Monoclinic In4Al2GaAs7 from first principles

This crystal was built from In4Ga3As7 (C2; itself made from InAs by substitution) by replacing 66.7% of the Ga by Al in an ordered pattern.

GPAW relaxed the cell in PBEsol, with GPAW's PBE PAW data sets, plane waves to 550 eV, Gaussian smearing of 0.02 eV. That geometry also served for mBJ (VASP). A copy was also relaxed with the machine-learned potential PET-MAD-S 1.6.

Computing times, on virtual CPUs of a shared server
Method | k-points | One run
PBEsol (GPAW) | 5×5×3 | 2.6 min on 8 CPUs
mBJ (VASP) | 5×5×3 | not given
PET-MAD-S 1.6 | n/a | under 1 s on 1 CPU
One run is the wall time to compute the 14-atom cell from scratch, at fixed geometry with those k-points, plus any analysis of its bands, orbitals and charges, which differs between methods.

The crystal is monoclinic, C2 (No. 5), with a = 13.168 Å, b = 5.904 Å, c = 9.358 Å, β = 98.2°. Its sites are Ga 2b (0, 0.604, 1/2); Al 4c (0.2142, 0.105, 0.635); As 4c (0.3544, 0.338, 0.560), 4c (0.0757, 0.353, 0.699), 4c (0.2160, 0.378, 0.153), 2a (0, 0.865, 0); In 4c (0.0739, 0.107, 0.225), 4c (0.3565, 0.109, 0.079). Al has 4 As at 2.46 to 2.48 Å; In has 4 As at 2.61 to 2.63 Å; Ga has 4 As at 2.47 to 2.49 Å.

Band gap (eV): PBEsol gives 0.33, mBJ gives 1.27
Formation energy (eV/atom): PBEsol gives −0.276, PET-MAD-S 1.6 gives −0.444
Volume per atom (Å³): PBEsol gives 25.71, PET-MAD-S 1.6 gives 25.88
Bulk modulus (GPa): PET-MAD-S 1.6 gives 60
Harmonic-mean electron mass (m_e): PBEsol gives 0.026
Harmonic-mean hole mass (m_e): PBEsol gives 0.07

In PBEsol the gap is direct; the valence edge is mainly As p; the conduction edge is mainly As s and In s. The tight-binding model GFN1-xTB has no result, as it failed a test of convergence.

At 0 K, PET-MAD-S 1.6 finds no imaginary vibration in a supercell of 56 atoms.